Relaxed structures: VN

In VN, every V atom was replaced by Sc, Ti or Fe. Each began in the structure of VN, and the atoms and the lattice relaxed within its symmetry.

VN (Fm-3m), unstable to distortion according to a learned potential, relaxed in WC (Quantum ESPRESSO):
{"group": "Fm-3m", "cell": {"a": 4.083}, "sites": [["N", "4b", 0, 0, 0.5], ["V", "4a", 0, 0, 0]]}

FeN (Fm-3m), spin-polarized, not the ground state, unstable to distortion according to a learned potential, relaxed in PBE (our DFT code):
{"group": "Fm-3m", "cell": {"a": 4.061}, "sites": [["Fe", "4a", 0, 0, 0], ["N", "4b", 0, 0, 0.5]]}

FeN (Fm-3m), spin-polarized, not the ground state, unstable to distortion according to a learned potential, relaxed in WC (Quantum ESPRESSO):
{"group": "Fm-3m", "cell": {"a": 3.988}, "sites": [["Fe", "4a", 0, 0, 0], ["N", "4b", 0, 0, 0.5]]}

FeN (Fm-3m), held on the lattice of VN, spin-polarized, relaxed in PBE (our DFT code):
{"group": "Fm-3m", "cell": {"a": 4.117}, "sites": [["Fe", "4a", 0, 0, 0], ["N", "4b", 0, 0, 0.5]]}

FeN (Fm-3m), held on the lattice of VN, spin-polarized, relaxed in WC (Quantum ESPRESSO):
{"group": "Fm-3m", "cell": {"a": 4.083}, "sites": [["Fe", "4a", 0, 0, 0], ["N", "4b", 0, 0, 0.5]]}
